Relaxed structures: In3Ga3B2N8

In In3Ga3B2N8, every Ga atom was replaced by Al or Sc. Each began in the structure of In3Ga3B2N8, and the atoms and the lattice relaxed within its symmetry.

In3Sc3B2N8 (P3m1), held on the lattice of In3Ga3B2N8, relaxed in PBE (VASP):
{"group": "P3m1", "cell": {"a": 3.215, "c": 21.251}, "sites": [["B", "1a", 0, 0, 0.1212], ["B", "1a", 0, 0, 0.8896], ["In", "1c", "2/3", "1/3", 0.2312], ["In", "1c", "2/3", "1/3", 0.5045], ["In", "1c", "2/3", "1/3", 0.9995], ["N", "1a", 0, 0, 0.1896], ["N", "1a", 0, 0, 0.4603], ["N", "1a", 0, 0, 0.7336], ["N", "1a", 0, 0, 0.9579], ["N", "1c", "2/3", "1/3", 0.0987], ["N", "1c", "2/3", "1/3", 0.3289], ["N", "1c", "2/3", "1/3", 0.6022], ["N", "1c", "2/3", "1/3", 0.8671], ["Sc", "1a", 0, 0, 0.3657], ["Sc", "1a", 0, 0, 0.6387], ["Sc", "1c", "2/3", "1/3", 0.7712]]}
